Relaxed structures: In2Ga3Sb5

Films of In2Ga3Sb5 with (100) faces were cut to different thicknesses. Each has the bulk's composition, and bare surfaces. Indices refer to the conventional cell of the ordered crystal (Imm2). On the cubic axes of the simpler crystal in which Ga and In aren't told apart, (100) is of the type {110}. The in-plane lattice was held at the bulk's, and all atoms relaxed.

The (100) surface of In2Ga3Sb5 (Imm2), 4.4 Å film, relaxed in r2SCAN (VASP):
20
Lattice="6.2893 0 0 0 22.327 0 0 0 15.2192" pbc="T T F"
Sb 1.937 4.317 6.152
Sb 1.732 9.004 6.152
Sb 1.732 13.323 6.152
Sb 1.937 18.01 6.152
Sb 1.736 0 6.389
Ga 2.848 11.164 7.189
In 2.933 6.711 7.292
In 2.933 15.616 7.292
Ga 2.899 2.169 7.367
Ga 2.899 20.158 7.367
In 6.077 4.453 7.927
Ga 6.043 8.994 7.853
Ga 6.043 13.333 7.853
In 6.077 17.874 7.927
Ga 5.993 0 8.03
Sb 4.881 11.164 8.831
Sb 4.877 2.16 9.067
Sb 5.082 6.846 9.067
Sb 5.082 15.481 9.067
Sb 4.877 20.167 9.067

The (100) surface of In2Ga3Sb5 (Imm2), 4.4 Å film, relaxed in PBEsol (VASP):
20
Lattice="6.2604 0 0 0 22.2305 0 0 0 15.2192" pbc="T T F"
Sb 1.934 4.304 6.148
Sb 1.934 17.926 6.148
Sb 1.729 8.962 6.153
Sb 1.729 13.268 6.153
Sb 1.729 0 6.372
Ga 2.832 11.115 7.201
In 2.914 6.681 7.309
In 2.914 15.549 7.309
Ga 2.88 2.161 7.368
Ga 2.88 20.07 7.368
In 6.044 4.434 7.91
Ga 6.011 8.955 7.851
Ga 6.011 13.276 7.851
In 6.044 17.797 7.91
Ga 5.962 0 8.018
Sb 4.86 11.115 8.847
Sb 4.859 2.153 9.066
Sb 5.064 6.811 9.071
Sb 5.064 15.419 9.071
Sb 4.859 20.077 9.066

The (100) surface of In2Ga3Sb5 (Imm2), 6.7 Å film, relaxed in r2SCAN (VASP):
30
Lattice="6.2893 0 0 0 22.327 0 0 0 17.4384" pbc="T T F"
Sb 1.631 4.308 6.121
Sb 1.631 18.019 6.121
Sb 1.482 0 6.326
Sb 1.462 9.041 6.286
Sb 1.462 13.286 6.286
In 2.937 6.695 6.87
In 2.937 15.632 6.87
Ga 2.887 2.153 6.959
Ga 2.87 11.164 6.98
Ga 2.887 20.174 6.959
Ga 0.228 0 8.719
Sb 4.878 2.145 8.719
In 0.378 4.39 8.719
Sb 5.084 6.782 8.719
Ga 0.289 9.027 8.719
Sb 4.896 11.164 8.719
Ga 0.289 13.3 8.719
Sb 5.084 15.545 8.719
In 0.378 17.937 8.719
Sb 4.878 20.182 8.719
Ga 2.887 2.153 10.48
Ga 2.87 11.164 10.459
Ga 2.887 20.174 10.48
In 2.937 6.695 10.568
In 2.937 15.632 10.568
Sb 1.482 0 11.112
Sb 1.462 9.041 11.152
Sb 1.462 13.286 11.152
Sb 1.631 4.308 11.318
Sb 1.631 18.019 11.318

The (100) surface of In2Ga3Sb5 (Imm2), 6.7 Å film, relaxed in PBEsol (VASP):
30
Lattice="6.2604 0 0 0 22.2305 0 0 0 17.4384" pbc="T T F"
Sb 1.619 4.289 6.121
Sb 1.619 17.942 6.121
Sb 1.473 0 6.334
Sb 1.438 8.996 6.29
Sb 1.438 13.235 6.29
In 2.912 6.662 6.902
In 2.912 15.569 6.902
Ga 2.869 2.147 6.994
Ga 2.84 11.115 6.998
Ga 2.869 20.083 6.994
Ga 0.257 0 8.719
Sb 4.877 2.138 8.719
In 0.411 4.373 8.719
Sb 5.074 6.754 8.719
Ga 0.302 9.003 8.719
Sb 4.868 11.115 8.719
Ga 0.302 13.227 8.719
Sb 5.074 15.476 8.719
In 0.411 17.857 8.719
Sb 4.877 20.093 8.719
Ga 2.869 2.147 10.445
Ga 2.84 11.115 10.44
Ga 2.869 20.083 10.445
In 2.912 6.662 10.536
In 2.912 15.569 10.536
Sb 1.473 0 11.105
Sb 1.438 8.996 11.148
Sb 1.438 13.235 11.148
Sb 1.619 4.289 11.318
Sb 1.619 17.942 11.318

The (100) surface of In2Ga3Sb5 (Imm2), 8.9 Å film, relaxed in r2SCAN (VASP):
40
Lattice="6.2893 0 0 0 22.327 0 0 0 19.6576" pbc="T T F"
Sb 1.658 4.283 6.069
Sb 1.658 18.044 6.069
Sb 1.454 9.049 6.222
Sb 1.454 13.278 6.222
Sb 1.476 0 6.362
In 2.843 6.694 6.953
Ga 2.812 11.164 7.032
In 2.843 15.633 6.953
Ga 2.835 2.153 7.088
Ga 2.835 20.174 7.088
In 0.229 4.404 8.538
In 0.229 17.923 8.538
Ga 0.159 9.028 8.563
Ga 0.159 13.299 8.563
Ga 0.117 0 8.673
Sb 4.993 6.796 8.75
Sb 4.993 15.531 8.75
Sb 4.805 2.143 8.843
Sb 4.816 11.164 8.757
Sb 4.805 20.184 8.843
Sb 1.66 9.021 10.815
Sb 1.66 13.306 10.815
Sb 1.671 0 10.9
Sb 1.848 4.367 10.908
Sb 1.848 17.96 10.908
Ga 3.261 11.164 10.985
Ga 3.303 2.135 11.095
In 3.373 6.759 11.12
In 3.373 15.568 11.12
Ga 3.303 20.192 11.095
Ga 5.957 0 12.626
Ga 5.979 9.01 12.57
Ga 5.979 13.317 12.57
In 5.988 4.469 12.705
In 5.988 17.858 12.705
Sb 4.621 11.164 13.296
Sb 4.599 2.114 13.435
Sb 4.599 20.213 13.435
Sb 4.802 6.881 13.588
Sb 4.802 15.446 13.588

The (100) surface of In2Ga3Sb5 (Imm2), 8.9 Å film, relaxed in PBEsol (VASP):
40
Lattice="6.2604 0 0 0 22.2305 0 0 0 19.6576" pbc="T T F"
Sb 1.65 4.269 6.075
Sb 1.65 17.962 6.075
Sb 1.451 9.011 6.234
Sb 1.451 13.22 6.234
Sb 1.462 0 6.364
In 2.816 6.663 7.001
In 2.816 15.568 7.001
Ga 2.808 2.147 7.118
Ga 2.795 11.115 7.075
Ga 2.808 20.084 7.118
In 0.234 4.385 8.535
In 0.234 17.845 8.535
Ga 0.165 8.991 8.565
Ga 0.165 13.239 8.565
Ga 0.12 0 8.669
Sb 4.977 6.766 8.768
Sb 4.802 11.115 8.783
Sb 4.977 15.464 8.768
Sb 4.788 2.136 8.854
Sb 4.788 20.094 8.854
Sb 1.657 8.979 10.803
Sb 1.657 13.252 10.803
Sb 1.672 0 10.875
Sb 1.847 4.349 10.89
Sb 1.847 17.882 10.89
Ga 3.25 11.115 10.989
Ga 3.295 2.124 11.092
In 3.364 6.73 11.122
In 3.364 15.5 11.122
Ga 3.295 20.106 11.092
Ga 5.938 8.969 12.54
Ga 5.938 13.262 12.54
Ga 5.925 0 12.582
In 5.946 4.453 12.657
In 5.946 17.778 12.657
Sb 4.592 11.115 13.294
Sb 4.581 2.105 13.424
Sb 4.581 20.126 13.424
Sb 4.78 6.847 13.583
Sb 4.78 15.384 13.583
